Relaxed structures: Hf2NbGa

In Hf2NbGa, every Ga atom was replaced by Si, Zn or Ge. Each began in the structure of Hf2NbGa, and the atoms and the lattice relaxed within its symmetry.

Hf2NbGa (P4/mmm), relaxed in LDA (Quantum ESPRESSO):
{"group": "P4/mmm", "cell": {"a": 3.408, "c": 6.198}, "sites": [["Ga", "1d", 0.5, 0.5, 0.5], ["Hf", "2g", 0, 0, 0.2517], ["Nb", "1c", 0.5, 0.5, 0]]}

Hf2NbGa (P4/mmm), relaxed in rSCAN (VASP):
{"group": "P4/mmm", "cell": {"a": 3.452, "c": 6.371}, "sites": [["Ga", "1d", 0.5, 0.5, 0.5], ["Hf", "2g", 0, 0, 0.2506], ["Nb", "1c", 0.5, 0.5, 0]]}

Hf2NbGa (P4/mmm), relaxed in MS-B86bl (VASP):
{"group": "P4/mmm", "cell": {"a": 3.454, "c": 6.331}, "sites": [["Ga", "1d", 0.5, 0.5, 0.5], ["Hf", "2g", 0, 0, 0.2501], ["Nb", "1c", 0.5, 0.5, 0]]}

Hf2NbGa (P4/mmm), relaxed in HSE06 (our DFT code):
{"group": "P4/mmm", "cell": {"a": 3.445, "c": 6.534}, "sites": [["Ga", "1d", 0.5, 0.5, 0.5], ["Hf", "2g", 0, 0, 0.249], ["Nb", "1c", 0.5, 0.5, 0]]}

Hf2NbGa (P4/mmm), relaxed in HISS (our DFT code):
{"group": "P4/mmm", "cell": {"a": 3.428, "c": 6.594}, "sites": [["Ga", "1d", 0.5, 0.5, 0.5], ["Hf", "2g", 0, 0, 0.2505], ["Nb", "1c", 0.5, 0.5, 0]]}

Hf2NbSi (P4/mmm), relaxed in PBEsol (our DFT code):
{"group": "P4/mmm", "cell": {"a": 3.453, "c": 6.03}, "sites": [["Hf", "2g", 0, 0, 0.2612], ["Nb", "1c", 0.5, 0.5, 0], ["Si", "1d", 0.5, 0.5, 0.5]]}

Hf2NbSi (P4/mmm), relaxed in LDA (Quantum ESPRESSO):
{"group": "P4/mmm", "cell": {"a": 3.429, "c": 5.966}, "sites": [["Hf", "2g", 0, 0, 0.2612], ["Nb", "1c", 0.5, 0.5, 0], ["Si", "1d", 0.5, 0.5, 0.5]]}

Hf2NbSi (P4/mmm), relaxed in rSCAN (VASP):
{"group": "P4/mmm", "cell": {"a": 3.477, "c": 6.077}, "sites": [["Hf", "2g", 0, 0, 0.2608], ["Nb", "1c", 0.5, 0.5, 0], ["Si", "1d", 0.5, 0.5, 0.5]]}

Hf2NbSi (P4/mmm), relaxed in MS-B86bl (VASP):
{"group": "P4/mmm", "cell": {"a": 3.475, "c": 6.058}, "sites": [["Hf", "2g", 0, 0, 0.2605], ["Nb", "1c", 0.5, 0.5, 0], ["Si", "1d", 0.5, 0.5, 0.5]]}

Hf2NbSi (P4/mmm), relaxed in HSE06 (our DFT code):
{"group": "P4/mmm", "cell": {"a": 3.495, "c": 6.082}, "sites": [["Hf", "2g", 0, 0, 0.2592], ["Nb", "1c", 0.5, 0.5, 0], ["Si", "1d", 0.5, 0.5, 0.5]]}

Hf2NbSi (P4/mmm), relaxed in HISS (our DFT code):
{"group": "P4/mmm", "cell": {"a": 3.49, "c": 6.092}, "sites": [["Hf", "2g", 0, 0, 0.2597], ["Nb", "1c", 0.5, 0.5, 0], ["Si", "1d", 0.5, 0.5, 0.5]]}

Hf2NbZn (P4/mmm), relaxed in PBEsol (our DFT code):
{"group": "P4/mmm", "cell": {"a": 3.386, "c": 6.416}, "sites": [["Hf", "2g", 0, 0, 0.2509], ["Nb", "1c", 0.5, 0.5, 0], ["Zn", "1d", 0.5, 0.5, 0.5]]}

Hf2NbZn (P4/mmm), relaxed in LDA (Quantum ESPRESSO):
{"group": "P4/mmm", "cell": {"a": 3.373, "c": 6.244}, "sites": [["Hf", "2g", 0, 0, 0.2515], ["Nb", "1c", 0.5, 0.5, 0], ["Zn", "1d", 0.5, 0.5, 0.5]]}

Hf2NbZn (P4/mmm), relaxed in rSCAN (VASP):
{"group": "P4/mmm", "cell": {"a": 3.386, "c": 6.569}, "sites": [["Hf", "2g", 0, 0, 0.2508], ["Nb", "1c", 0.5, 0.5, 0], ["Zn", "1d", 0.5, 0.5, 0.5]]}

Hf2NbZn (P4/mmm), relaxed in MS-B86bl (VASP):
{"group": "P4/mmm", "cell": {"a": 3.398, "c": 6.501}, "sites": [["Hf", "2g", 0, 0, 0.2495], ["Nb", "1c", 0.5, 0.5, 0], ["Zn", "1d", 0.5, 0.5, 0.5]]}

Hf2NbZn (P4/mmm), relaxed in HSE06 (our DFT code):
{"group": "P4/mmm", "cell": {"a": 3.4, "c": 6.709}, "sites": [["Hf", "2g", 0, 0, 0.2463], ["Nb", "1c", 0.5, 0.5, 0], ["Zn", "1d", 0.5, 0.5, 0.5]]}

Hf2NbZn (P4/mmm), relaxed in HISS (our DFT code) (doubtful: it relaxed to a cell whose proportions differ from the given one's by over 8%):
{"group": "P4/mmm", "cell": {"a": 3.292, "c": 7.202}, "sites": [["Hf", "2g", 0, 0, 0.2577], ["Nb", "1c", 0.5, 0.5, 0], ["Zn", "1d", 0.5, 0.5, 0.5]]}

Hf2NbGe (P4/mmm), relaxed in LDA (Quantum ESPRESSO):
{"group": "P4/mmm", "cell": {"a": 3.451, "c": 6.006}, "sites": [["Ge", "1d", 0.5, 0.5, 0.5], ["Hf", "2g", 0, 0, 0.2576], ["Nb", "1c", 0.5, 0.5, 0]]}

Hf2NbGe (P4/mmm), relaxed in rSCAN (VASP):
{"group": "P4/mmm", "cell": {"a": 3.505, "c": 6.118}, "sites": [["Ge", "1d", 0.5, 0.5, 0.5], ["Hf", "2g", 0, 0, 0.2566], ["Nb", "1c", 0.5, 0.5, 0]]}

Hf2NbGe (P4/mmm), relaxed in MS-B86bl (VASP):
{"group": "P4/mmm", "cell": {"a": 3.499, "c": 6.099}, "sites": [["Ge", "1d", 0.5, 0.5, 0.5], ["Hf", "2g", 0, 0, 0.2562], ["Nb", "1c", 0.5, 0.5, 0]]}

Hf2NbGe (P4/mmm), relaxed in HSE06 (our DFT code):
{"group": "P4/mmm", "cell": {"a": 3.522, "c": 6.139}, "sites": [["Ge", "1d", 0.5, 0.5, 0.5], ["Hf", "2g", 0, 0, 0.255], ["Nb", "1c", 0.5, 0.5, 0]]}

Hf2NbGe (P4/mmm), relaxed in HISS (our DFT code):
{"group": "P4/mmm", "cell": {"a": 3.512, "c": 6.156}, "sites": [["Ge", "1d", 0.5, 0.5, 0.5], ["Hf", "2g", 0, 0, 0.2557], ["Nb", "1c", 0.5, 0.5, 0]]}

Hf2NbSi (P4/mmm), held on the lattice of Hf2NbGa, relaxed in r2SCAN (our DFT code):
{"group": "P4/mmm", "cell": {"a": 3.458, "c": 6.392}, "sites": [["Hf", "2g", 0, 0, 0.2624], ["Nb", "1c", 0.5, 0.5, 0], ["Si", "1d", 0.5, 0.5, 0.5]]}

Hf2NbSi (P4/mmm), held on the lattice of Hf2NbGa, relaxed in PBEsol (our DFT code):
{"group": "P4/mmm", "cell": {"a": 3.436, "c": 6.286}, "sites": [["Hf", "2g", 0, 0, 0.2619], ["Nb", "1c", 0.5, 0.5, 0], ["Si", "1d", 0.5, 0.5, 0.5]]}

Hf2NbSi (P4/mmm), held on the lattice of Hf2NbGa, relaxed in LDA (Quantum ESPRESSO):
{"group": "P4/mmm", "cell": {"a": 3.408, "c": 6.198}, "sites": [["Hf", "2g", 0, 0, 0.2618], ["Nb", "1c", 0.5, 0.5, 0], ["Si", "1d", 0.5, 0.5, 0.5]]}

Hf2NbSi (P4/mmm), held on the lattice of Hf2NbGa, relaxed in rSCAN (VASP):
{"group": "P4/mmm", "cell": {"a": 3.452, "c": 6.369}, "sites": [["Hf", "2g", 0, 0, 0.2622], ["Nb", "1c", 0.5, 0.5, 0], ["Si", "1d", 0.5, 0.5, 0.5]]}

Hf2NbSi (P4/mmm), held on the lattice of Hf2NbGa, relaxed in MS-B86bl (VASP):
{"group": "P4/mmm", "cell": {"a": 3.454, "c": 6.331}, "sites": [["Hf", "2g", 0, 0, 0.2613], ["Nb", "1c", 0.5, 0.5, 0], ["Si", "1d", 0.5, 0.5, 0.5]]}

Hf2NbSi (P4/mmm), held on the lattice of Hf2NbGa, relaxed in HSE06 (our DFT code):
{"group": "P4/mmm", "cell": {"a": 3.456, "c": 6.492}, "sites": [["Hf", "2g", 0, 0, 0.2601], ["Nb", "1c", 0.5, 0.5, 0], ["Si", "1d", 0.5, 0.5, 0.5]]}

Hf2NbSi (P4/mmm), held on the lattice of Hf2NbGa, relaxed in HISS (our DFT code):
{"group": "P4/mmm", "cell": {"a": 3.428, "c": 6.594}, "sites": [["Hf", "2g", 0, 0, 0.262], ["Nb", "1c", 0.5, 0.5, 0], ["Si", "1d", 0.5, 0.5, 0.5]]}
